Relaxed structures: MgCd2Sn2Se5

One point defect at a time was put into MgCd2Sn2Se5: Se vacancy (next to 3 Cd and 3 Mg); Sn vacancy (site 2 of 2). The perfect cell has 30 atoms. Its lattice was held, and the atoms relaxed.

MgCd2Sn2Se5 (Cm), relaxed in r2SCAN:
{"group": "Cm", "cell": {"a": 7.078, "b": 4.087, "c": 16.929, "beta": 98.01}, "sites": [["Cd", "2a", 0.3009, 0.5, 0.4028], ["Cd", "2a", 0.4035, 0, 0.2106], ["Mg", "2a", 0.1969, 0, 0.5906], ["Se", "2a", 0.0002, 0.5, 0.5005], ["Se", "2a", 0.1018, 0, 0.3058], ["Se", "2a", 0.2048, 0.5, 0.1143], ["Se", "2a", 0.2995, 0, 0.8983], ["Se", "2a", 0.3931, 0.5, 0.6792], ["Sn", "2a", 0.0023, 0, 0.0071], ["Sn", "2a", 0.0969, 0.5, 0.7907]]}

MgCd2Sn2Se5 (started in Cm), relaxed in PBEsol (doubtful: it relaxed to a cell whose proportions differ from the given one's by over 8%):
{"group": "R3m", "cell": {"a": 4.05, "c": 49.704}, "sites": [["Cd", "3a", 0, 0, 0.1992], ["Cd", "3a", 0, 0, 0.5964], ["Mg", "3a", 0, 0, 0.8033], ["Se", "3a", 0, 0, 0.1067], ["Se", "3a", 0, 0, 0.2952], ["Se", "3a", 0, 0, 0.5], ["Se", "3a", 0, 0, 0.7005], ["Se", "3a", 0, 0, 0.8982], ["Sn", "3a", 0, 0, 0.4031], ["Sn", "3a", 0, 0, 0.9974]]}

A neutral Se vacancy (next to 3 Cd and 3 Mg) in MgCd2Sn2Se5 (Cm), 30-atom cell, relaxed in r2SCAN:
29
Lattice="0 -7.0781 0 -6.1298 -3.5391 0 2.0433 -1.1797 -16.7643" pbc="T T T"
Se -4.177 -7.099 -15.006
Se 0.006 -7.082 -14.953
Se -2.07 -3.451 -15.006
Sn -4.125 -9.415 -13.316
Sn -0.039 -2.337 -13.316
Sn -2.067 -5.885 -13.17
Se -2.064 -8.086 -11.259
Se -0.159 -4.787 -11.259
Se -4.004 -4.767 -11.211
Mg -4.276 -7.155 -9.952
Mg -2.071 -3.337 -9.952
Mg 0.143 -7.161 -9.935
Se -4.19 -9.307 -8.356
Se -0.164 -2.335 -8.356
Cd -2.94 -5.38 -7.445
Cd -2.09 -8.36 -6.686
Cd 0.065 -4.627 -6.686
Se -4.103 -7.102 -5.055
Se -0.175 -6.977 -5.107
Se -2.03 -3.513 -5.055
Cd -4.16 -9.459 -3.636
Cd -2.079 -5.878 -3.552
Cd -0.018 -2.285 -3.636
Se -4.144 -4.685 -1.967
Se -2.075 -8.252 -1.811
Se -0.022 -4.694 -1.811
Sn -0.038 -7.056 -0.161
Sn -4.125 -7.073 -0.141
Sn -2.067 -3.509 -0.141

A neutral Se vacancy (next to 3 Cd and 3 Mg) in MgCd2Sn2Se5 (Cm), 30-atom cell, relaxed in PBEsol (doubtful: it relaxed to a cell whose proportions differ from the given one's by over 8%):
29
Lattice="0 -7.0154 0 -6.0755 -3.5077 0 2.0252 -1.1692 -16.5681" pbc="T T T"
Se -4.117 -7.018 -14.845
Se 0 -7.016 -14.805
Se -2.056 -3.449 -14.845
Sn -4.087 -9.331 -13.101
Sn -2.051 -5.831 -13.097
Sn -0.038 -2.318 -13.101
Se -2.048 -8.045 -11.159
Se -0.132 -4.727 -11.159
Se -3.988 -4.713 -11.143
Mg -4.209 -7.07 -9.796
Mg 0.12 -7.085 -9.802
Mg -2.057 -3.343 -9.796
Se -4.147 -9.248 -8.243
Se -0.14 -2.308 -8.243
Cd -2.938 -5.319 -7.339
Cd -2.07 -8.272 -6.593
Cd 0.053 -4.594 -6.593
Se -4.064 -7.001 -5.021
Se -0.163 -6.922 -5.045
Se -2.045 -3.503 -5.021
Cd -4.117 -9.345 -3.569
Cd -0.042 -2.285 -3.569
Cd -2.044 -5.835 -3.487
Se -4.095 -4.651 -1.929
Se -2.063 -8.187 -1.833
Se -0.016 -4.643 -1.833
Sn -4.084 -6.996 -0.135
Sn -0.035 -6.995 -0.147
Sn -2.059 -3.489 -0.135

A neutral Sn vacancy (site 2 of 2) in MgCd2Sn2Se5 (Cm), 30-atom cell, relaxed in r2SCAN:
29
Lattice="0 -7.0781 0 -6.1298 -3.5391 0 2.0433 -1.1797 -16.7643" pbc="T T T"
Se -4.075 -7.085 -15.198
Se -0.001 -7.07 -15.199
Se -2.051 -3.542 -15.199
Sn -4.087 -9.436 -13.119
Sn -2.045 -5.899 -13.119
Se -2.175 -8.182 -11.453
Se 0 -4.87 -11.45
Se -3.956 -4.643 -11.45
Mg -4.07 -7.088 -9.908
Mg 0.001 -7.059 -9.907
Mg -2.059 -3.55 -9.907
Se 0 -2.359 -8.523
Se -4.083 -9.438 -8.376
Se -2.042 -5.901 -8.376
Cd -2.047 -8.255 -6.731
Cd -4.082 -4.717 -6.737
Cd 0 -4.724 -6.737
Se -4.111 -7.064 -5.134
Se 0.004 -7.092 -5.132
Se -2.03 -3.535 -5.132
Cd -4.08 -9.433 -3.489
Cd -2.044 -5.906 -3.489
Cd -0.008 -2.355 -3.482
Se -2.049 -8.255 -1.937
Se -4.083 -4.719 -1.9
Se 0.002 -4.721 -1.9
Sn -6.116 -10.609 -0.025
Sn -4.097 -7.072 -0.025
Sn -2.043 -3.555 -0.025

A neutral Sn vacancy (site 2 of 2) in MgCd2Sn2Se5 (Cm), 30-atom cell, relaxed in PBEsol (doubtful: it relaxed to a cell whose proportions differ from the given one's by over 8%):
29
Lattice="0 -7.0154 0 -6.0755 -3.5077 0 2.0252 -1.1692 -16.5681" pbc="T T T"
Se -4.036 -7.024 -14.965
Se -0.001 -7.002 -14.966
Se -2.038 -3.513 -14.966
Sn -4.051 -9.353 -13.023
Sn -2.027 -5.846 -13.023
Se -2.125 -8.127 -11.334
Se -0.001 -4.791 -11.331
Se -3.952 -4.619 -11.331
Mg -4.033 -7.025 -9.832
Mg 0 -6.995 -9.831
Mg -2.042 -3.518 -9.831
Se -0.003 -2.337 -8.394
Se -4.049 -9.353 -8.266
Se -2.025 -5.848 -8.266
Cd -2.025 -8.185 -6.67
Cd -4.051 -4.678 -6.678
Cd 0 -4.676 -6.678
Se -4.069 -7.005 -5.049
Se 0.008 -7.029 -5.047
Se -2.009 -3.507 -5.047
Cd -4.042 -9.349 -3.46
Cd -2.025 -5.855 -3.46
Cd -0.008 -2.334 -3.449
Se -2.032 -8.181 -1.884
Se -4.048 -4.677 -1.854
Se 0.002 -4.679 -1.854
Sn -6.06 -10.514 -0.027
Sn -4.064 -7.007 -0.026
Sn -2.025 -3.526 -0.027
